HfTa2CN2 (I4mm)

This crystal was modelled from HfNb2CN2 (I4mm; itself made from NbN by substitution) by replacing Nb by Ta.

How was it computed?
The geometry is from r2SCAN (our DFT code, 500 eV cutoff) under symmetry constraints. Values from PBEsol (our DFT code) follow a separate relaxation.

Computing times, on virtual CPUs of a shared AMD EPYC server
Method | k-points | One run
r2SCAN (our DFT code) | 13×13×13 | 1.7 min on 1 CPU
r2SCAN (VASP) | 13×13×13 | not given
PBEsol (our DFT code) | 13×13×13 | 70 s on 1 CPU
r2SCAN+D3(BJ)+SOC (our DFT code) | 13×13×13 | 84 s on 2 CPUs
HSE06 (our DFT code) | 11×11×11 | 48 s on 8 CPUs
HSE12s+SOC (our DFT code) | 11×11×11 | 4.9 min on 16 CPUs
One run is the wall time to compute the 6-atom cell from scratch, at fixed geometry with those k-points, plus any analysis of its bands, orbitals and charges, which differs between methods.

The formation energy's elemental references include diamond-cubic C. The plasma energy is the unscreened one, from the bands' slopes on the Fermi surface, which was sampled on a fine grid of its own, and not on the k-mesh. It is not the plasmon's energy, which is shifted by transitions between bands. Among metals that have been measured, Drude fits to optical data mostly come within 10% of such values for simple and noble metals. They are up to about 40% lower for transition metals and their compounds, and lower still for strongly correlated ones. The mean over directions is a root mean square, and can be far from the value in any one direction: here the values in the basal plane and along c differ by a factor of up to 4.7. Spin-orbit coupling can matter with Hf and Ta: in tests on metals with 5d elements, it lowered the plasma energy by 5% typically and 17% at most. The product ρλ of resistivity and mean free path follows from the Fermi surface alone, which was sampled on a fine grid of its own, and not on the k-mesh. It assumes one mean free path λ for all electrons, and gives neither ρ nor λ by itself. The smaller it is, the less resistivity a thin film's or wire's surfaces add. As a guide to real films it is rough: among metals that have been measured, fits to resistivity against thickness match it for some, and are larger for most, at times tenfold. The mean over directions is a harmonic one, and can be far from the value in any one direction: here the values in the basal plane and along c differ more than tenfold. Spin-orbit coupling can matter with Hf and Ta: in tests on W and Pt, it raised ρλ by 10 to 25%.

Where are the atoms?
data_HfTa2CN2
_symmetry_space_group_name_H-M 'I4mm'
_symmetry_Int_Tables_number 107
_cell_length_a 3.144
_cell_length_b 3.144
_cell_length_c 13.591
_cell_angle_alpha 90
_cell_angle_beta 90
_cell_angle_gamma 90
loop_
_atom_site_label
_atom_site_fract_x
_atom_site_fract_y
_atom_site_fract_z
C1 0 0 0.0022
N1 0 0 0.6699
N2 0 0 0.3294
Ta1 0 0 0.844
Ta2 0 0 0.4928
Hf1 0 0 0.1616

What is known of its stability?
At 0 K, the machine-learned potential MACE-MPA-0 finds no imaginary vibration in a supercell of 24 atoms.

What does the calculation predict?
Method | Formation energy (eV/atom) | Volume per atom (Å³) | Drude plasma energy (mean over directions), in eV | Resistivity times mean free path, ρλ (mean over directions), in 10⁻¹⁶ Ω m²
r2SCAN | −1.221 | 11.19 | 7.69 | 8.40
PBEsol | −1.208 | 11.00 | 7.77 | 7.91

It has no band gap in r2SCAN, and the states at the Fermi level are mainly Ta d. It has none in HSE06 or HSE12s+SOC either.